Relaxed structures: Ge3SSeTe

One point defect at a time was put into Ge3SSeTe: Ge-on-Se antisite; Se-on-Te antisite. The perfect cell has 24 atoms. Its lattice was held, and the atoms relaxed.

A neutral Ge-on-Se antisite in Ge3SSeTe (Cm), 24-atom cell, relaxed in PBEsol (GPAW):
24
Lattice="0 -7.9173 0 7.0424 -3.9587 0.1015 -0.2989 3.9587 9.6081" pbc="T T T"
Ge 7.029 -7.917 0.147
Ge 3.524 -5.771 0.07
Ge 3.524 -2.146 0.07
Ge 6.913 -3.959 0.16
S 2.487 -7.917 1.55
S 2.606 -3.959 1.517
S 6.102 -9.962 1.555
S 6.102 -5.873 1.555
Ge 4.487 -7.917 2.989
Ge 1.072 -6.014 2.988
Ge 1.072 -1.903 2.988
Ge 4.672 -3.959 3.076
Te 3.552 -5.936 4.746
Te 0.033 -3.959 4.7
Te 3.552 -1.981 4.746
Te 0.038 0 4.741
Ge 2.123 -3.959 6.527
Ge 5.609 -6.005 6.656
Ge 5.609 -1.912 6.656
Ge 2.236 0 6.696
Se 4.719 -3.959 8.092
Se 1.132 -1.959 8.089
Ge 4.584 0 8.123
Se 1.132 1.959 8.089

A neutral Se-on-Te antisite in Ge3SSeTe (Cm), 24-atom cell, relaxed in PBEsol (GPAW):
24
Lattice="0 -7.9173 0 7.0424 -3.9587 0.1015 -0.2989 3.9587 9.6081" pbc="T T T"
Ge 3.479 -5.93 0.143
Ge 3.479 -1.987 0.143
Ge 7.005 -7.917 0.203
Ge 7.007 -3.959 0.161
S 2.563 -7.917 1.507
S 2.593 -3.959 1.537
S 6.085 -9.924 1.566
S 6.085 -5.911 1.566
Ge 4.566 -7.917 3.041
Ge 4.586 -3.959 3.024
Ge 1.008 -6.031 3.059
Ge 1.008 -1.887 3.059
Te 0.039 -3.959 4.714
Se 0.075 0 4.678
Te 3.564 -5.934 4.761
Te 3.564 -1.984 4.761
Ge 2.054 0 6.451
Ge 5.68 -5.931 6.612
Ge 2.136 -3.959 6.587
Ge 5.68 -1.986 6.612
Se 4.684 -3.959 8.136
Se 1.145 -1.966 8.071
Se 4.678 0 8.064
Se 1.145 1.966 8.071
